Relaxed structures: NiO2

Biaxial strain was applied to NiO2 in the (0001) plane. Positive strain is tensile. The atoms and the rest of the lattice relaxed, so that the only stress is the imposed one.

NiO2 (P63mc), relaxed in optB86b-vdW+U (VASP):
{"group": "P6_3mc", "cell": {"a": 2.757, "c": 8.759}, "sites": [["Ni", "2b", "1/3", "2/3", 0], ["O", "2a", 0, 0, 0.1081], ["O", "2b", "1/3", "2/3", 0.392]]}

NiO2 (P63mc), relaxed in vdW-DF-cx (SIESTA) (doubtful: it relaxed to a cell whose proportions differ from the given one's by over 8%):
{"group": "P6_3mc", "cell": {"a": 2.801, "c": 8.443}, "sites": [["Ni", "2b", "1/3", "2/3", 0], ["O", "2a", 0, 0, 0.1127], ["O", "2b", "1/3", "2/3", 0.3874]]}

NiO2 (P63mc), -1.5% biaxial strain in the (0001) plane, relaxed in HSE06+D3 (VASP):
{"group": "P6_3mc", "cell": {"a": 2.719, "c": 9.244}, "sites": [["Ni", "2b", "1/3", "2/3", 0], ["O", "2a", 0, 0, 0.1028], ["O", "2b", "1/3", "2/3", 0.3973]]}

NiO2 (P63mc), -1.5% biaxial strain in the (0001) plane, relaxed in rVV10 (our DFT code) (doubtful: it relaxed to a cell whose proportions differ from the given one's by over 8%):
{"group": "P6_3mc", "cell": {"a": 2.8, "c": 8.733}, "sites": [["Ni", "2b", "1/3", "2/3", 0], ["O", "2a", 0, 0, 0.1108], ["O", "2b", "1/3", "2/3", 0.3893]]}

NiO2 (P63mc), -1.5% biaxial strain in the (0001) plane, relaxed in r2SCAN+D3(BJ) (our DFT code):
{"group": "P6_3mc", "cell": {"a": 2.732, "c": 8.908}, "sites": [["Ni", "2b", "1/3", "2/3", 0], ["O", "2a", 0, 0, 0.1074], ["O", "2b", "1/3", "2/3", 0.3927]]}

NiO2 (P63mc), -1.5% biaxial strain in the (0001) plane, relaxed in vdW-DF-cx (SIESTA) (doubtful: it relaxed to a cell whose proportions differ from the given one's by over 8%):
{"group": "P6_3mc", "cell": {"a": 2.759, "c": 8.595}, "sites": [["Ni", "2b", "1/3", "2/3", 0], ["O", "2a", 0, 0, 0.113], ["O", "2b", "1/3", "2/3", 0.3871]]}

NiO2 (P63mc), -0.75% biaxial strain in the (0001) plane, relaxed in HSE06+D3 (VASP) (doubtful: two programs disagree under rVV10):
{"group": "P6_3mc", "cell": {"a": 2.74, "c": 9.189}, "sites": [["Ni", "2b", "1/3", "2/3", 0], ["O", "2a", 0, 0, 0.1024], ["O", "2b", "1/3", "2/3", 0.3977]]}

NiO2 (P63mc), -0.75% biaxial strain in the (0001) plane, relaxed in rVV10 (our DFT code) (doubtful: it relaxed to a cell whose proportions differ from the given one's by over 8%):
{"group": "P6_3mc", "cell": {"a": 2.821, "c": 8.67}, "sites": [["Ni", "2b", "1/3", "2/3", 0], ["O", "2a", 0, 0, 0.1105], ["O", "2b", "1/3", "2/3", 0.3896]]}

NiO2 (P63mc), -0.75% biaxial strain in the (0001) plane, relaxed in r2SCAN+D3(BJ) (our DFT code) (doubtful: two programs disagree under rVV10):
{"group": "P6_3mc", "cell": {"a": 2.753, "c": 8.845}, "sites": [["Ni", "2b", "1/3", "2/3", 0], ["O", "2a", 0, 0, 0.1071], ["O", "2b", "1/3", "2/3", 0.3929]]}

NiO2 (P63mc), -0.75% biaxial strain in the (0001) plane, relaxed in vdW-DF-cx (SIESTA) (doubtful: it relaxed to a cell whose proportions differ from the given one's by over 8%):
{"group": "P6_3mc", "cell": {"a": 2.78, "c": 8.509}, "sites": [["Ni", "2b", "1/3", "2/3", 0], ["O", "2a", 0, 0, 0.1129], ["O", "2b", "1/3", "2/3", 0.3871]]}

NiO2 (P63mc), +0.75% biaxial strain in the (0001) plane, relaxed in HSE06+D3 (VASP) (doubtful: two programs disagree under rVV10):
{"group": "P6_3mc", "cell": {"a": 2.781, "c": 9.082}, "sites": [["Ni", "2b", "1/3", "2/3", 0], ["O", "2a", 0, 0, 0.1017], ["O", "2b", "1/3", "2/3", 0.3984]]}

NiO2 (P63mc), +0.75% biaxial strain in the (0001) plane, relaxed in rVV10 (our DFT code) (doubtful: it relaxed to a cell whose proportions differ from the given one's by over 8%):
{"group": "P6_3mc", "cell": {"a": 2.864, "c": 8.543}, "sites": [["Ni", "2b", "1/3", "2/3", 0], ["O", "2a", 0, 0, 0.11], ["O", "2b", "1/3", "2/3", 0.3901]]}

NiO2 (P63mc), +0.75% biaxial strain in the (0001) plane, relaxed in r2SCAN+D3(BJ) (our DFT code) (doubtful: two programs disagree under rVV10):
{"group": "P6_3mc", "cell": {"a": 2.794, "c": 8.722}, "sites": [["Ni", "2b", "1/3", "2/3", 0], ["O", "2a", 0, 0, 0.1066], ["O", "2b", "1/3", "2/3", 0.3934]]}

NiO2 (P63mc), +0.75% biaxial strain in the (0001) plane, relaxed in vdW-DF-cx (SIESTA) (doubtful: it relaxed to a cell whose proportions differ from the given one's by over 8%):
{"group": "P6_3mc", "cell": {"a": 2.822, "c": 8.365}, "sites": [["Ni", "2b", "1/3", "2/3", 0], ["O", "2a", 0, 0, 0.1126], ["O", "2b", "1/3", "2/3", 0.3875]]}

NiO2 (P63mc), +1.5% biaxial strain in the (0001) plane, relaxed in HSE06+D3 (VASP) (doubtful: two programs disagree under rVV10):
{"group": "P6_3mc", "cell": {"a": 2.802, "c": 9.025}, "sites": [["Ni", "2b", "1/3", "2/3", 0], ["O", "2a", 0, 0, 0.1013], ["O", "2b", "1/3", "2/3", 0.3987]]}

NiO2 (P63mc), +1.5% biaxial strain in the (0001) plane, relaxed in rVV10 (our DFT code) (doubtful: it relaxed to a cell whose proportions differ from the given one's by over 8%):
{"group": "P6_3mc", "cell": {"a": 2.885, "c": 8.48}, "sites": [["Ni", "2b", "1/3", "2/3", 0], ["O", "2a", 0, 0, 0.1098], ["O", "2b", "1/3", "2/3", 0.3903]]}

NiO2 (P63mc), +1.5% biaxial strain in the (0001) plane, relaxed in r2SCAN+D3(BJ) (our DFT code) (doubtful: two programs disagree under rVV10):
{"group": "P6_3mc", "cell": {"a": 2.815, "c": 8.657}, "sites": [["Ni", "2b", "1/3", "2/3", 0], ["O", "2a", 0, 0, 0.1064], ["O", "2b", "1/3", "2/3", 0.3936]]}

NiO2 (P63mc), +1.5% biaxial strain in the (0001) plane, relaxed in optB86b-vdW+U (VASP):
{"group": "P6_3mc", "cell": {"a": 2.799, "c": 8.638}, "sites": [["Ni", "2b", "1/3", "2/3", 0], ["O", "2a", 0, 0, 0.1076], ["O", "2b", "1/3", "2/3", 0.3925]]}

NiO2 (P63mc), +1.5% biaxial strain in the (0001) plane, relaxed in vdW-DF-cx (SIESTA) (doubtful: it relaxed to a cell whose proportions differ from the given one's by over 8%):
{"group": "P6_3mc", "cell": {"a": 2.843, "c": 8.287}, "sites": [["Ni", "2b", "1/3", "2/3", 0], ["O", "2a", 0, 0, 0.1125], ["O", "2b", "1/3", "2/3", 0.3876]]}

NiO2 (P63mc), +1.5% biaxial strain in the (0001) plane, other dimensions held, relaxed in HSE06+D3 (VASP) (doubtful: two programs disagree under rVV10):
{"group": "P6_3mc", "cell": {"a": 2.802, "c": 9.134}, "sites": [["Ni", "2b", "1/3", "2/3", 0], ["O", "2a", 0, 0, 0.1002], ["O", "2b", "1/3", "2/3", 0.3998]]}

NiO2 (P63mc), +1.5% biaxial strain in the (0001) plane, other dimensions held, relaxed in rVV10 (our DFT code) (doubtful: it relaxed to a cell whose proportions differ from the given one's by over 8%):
{"group": "P6_3mc", "cell": {"a": 2.885, "c": 8.607}, "sites": [["Ni", "2b", "1/3", "2/3", 0], ["O", "2a", 0, 0, 0.1083], ["O", "2b", "1/3", "2/3", 0.3918]]}

NiO2 (P63mc), +1.5% biaxial strain in the (0001) plane, other dimensions held, relaxed in r2SCAN+D3(BJ) (our DFT code) (doubtful: two programs disagree under rVV10):
{"group": "P6_3mc", "cell": {"a": 2.815, "c": 8.788}, "sites": [["Ni", "2b", "1/3", "2/3", 0], ["O", "2a", 0, 0, 0.105], ["O", "2b", "1/3", "2/3", 0.3951]]}

NiO2 (P63mc), +1.5% biaxial strain in the (0001) plane, other dimensions held, relaxed in vdW-DF-cx (SIESTA) (doubtful: it relaxed to a cell whose proportions differ from the given one's by over 8%):
{"group": "P6_3mc", "cell": {"a": 2.843, "c": 8.439}, "sites": [["Ni", "2b", "1/3", "2/3", 0], ["O", "2a", 0, 0, 0.1107], ["O", "2b", "1/3", "2/3", 0.3894]]}
